Relaxed structures: V4GaS8

In V4GaS8, every Ga atom was replaced by Al or Fe. Each began in the structure of V4GaS8, and the atoms and the lattice relaxed within its symmetry.

V4GaS8 (F-43m), spin-polarized, relaxed in r2SCAN (VASP):
{"group": "F-43m", "cell": {"a": 9.703}, "sites": [["Ga", "4a", 0, 0, 0], ["S", "16e", 0.1284, 0.1284, 0.3716], ["S", "16e", 0.1357, 0.1357, 0.8643], ["V", "16e", 0.1063, 0.1063, 0.6063]]}
